Relaxed structures: Na4TcO5

In Na4TcO5, one Na atom in 12 was replaced by Mg or Mn. All runs used one cell of 30 atoms, in which the atoms and the lattice relaxed.

Na4TcO5 (I4), relaxed in r2SCAN:
{"group": "I4", "cell": {"a": 7.059, "c": 5.002}, "sites": [["Na", "8c", 0.0928, 0.6954, 0.9894], ["O", "2a", 0, 0, 0.8938], ["O", "8c", 0.082, 0.7532, 0.452], ["Tc", "2a", 0, 0, 0.5425]]}

Na4TcO5 (I4), relaxed in PBEsol:
{"group": "I4", "cell": {"a": 7.096, "c": 4.996}, "sites": [["Na", "8c", 0.0949, 0.6963, 0.9889], ["O", "2a", 0, 0, 0.8938], ["O", "8c", 0.081, 0.7543, 0.453], ["Tc", "2a", 0, 0, 0.5406]]}

Mg substituting for Na in Na4TcO5 (I4), 1 in 12, relaxed in r2SCAN:
30
Lattice="-0.0512 6.9989 0.0071 7.0405 -0.0518 0.0042 3.4899 3.4653 -7.4549" pbc="T T T"
Na 9.763 5.481 -7.406
Na 4.071 8.347 -7.414
Tc 6.932 6.922 -7.192
O 5.162 4.038 -5.59
O 6.974 6.945 -5.439
O 8.817 2.81 -5.226
Na 7.659 4.758 -5.163
O 2.877 5.232 -5.154
Na 6.307 9.129 -5.192
O 4.037 8.678 -5.138
Na 4.825 6.338 -4.91
Tc 3.503 3.461 -4.818
Na 9.11 7.525 -4.757
O 3.596 3.496 -3.066
O 6.556 1.632 -2.91
O 7.591 5.311 -2.899
Na 1.429 2.854 -2.578
Na 4.192 1.341 -2.474
Na 5.673 4.139 -2.498
Na 2.903 5.623 -2.453
O 5.166 6.347 -2.516
Tc 7.014 6.962 -2.388
O 1.904 7.633 -2.283
O 7.102 6.999 -0.518
O 1.685 2.877 -0.258
O 5.155 3.927 -0.318
Mg 2.012 0.833 -0.226
O 2.867 5.213 -0.152
O 3.918 1.596 -0.106
Na 4.897 6.28 -0.143

Mg substituting for Na in Na4TcO5 (I4), 1 in 12, relaxed in PBEsol:
30
Lattice="-0.0379 6.8729 0.021 7.0244 -0.0376 -0.0139 3.5077 3.3951 -7.7324" pbc="T T T"
Na 9.766 5.38 -7.554
Tc 6.91 6.814 -7.545
Na 4.074 8.19 -7.516
O 5.092 3.949 -5.892
O 6.982 6.835 -5.766
O 8.871 2.779 -5.601
Na 7.68 4.716 -5.39
Na 6.321 8.952 -5.398
O 2.891 5.22 -5.217
O 4.078 8.454 -5.18
Tc 3.505 3.398 -5.08
Na 4.893 6.257 -4.953
Na 9.08 7.371 -4.83
O 3.598 3.437 -3.284
O 6.607 1.599 -3.119
O 7.588 5.238 -3.094
Na 4.197 1.361 -2.558
Na 1.468 2.832 -2.635
Na 5.677 4.027 -2.622
Na 2.938 5.488 -2.537
O 5.212 6.25 -2.545
Tc 7.041 6.845 -2.432
O 1.919 7.478 -2.318
O 7.089 6.874 -0.579
O 5.057 3.85 -0.48
O 1.704 2.825 -0.353
Mg 2.075 0.678 -0.25
Na 4.869 6.2 -0.186
O 2.8 5.251 -0.077
O 3.916 1.52 -0.035
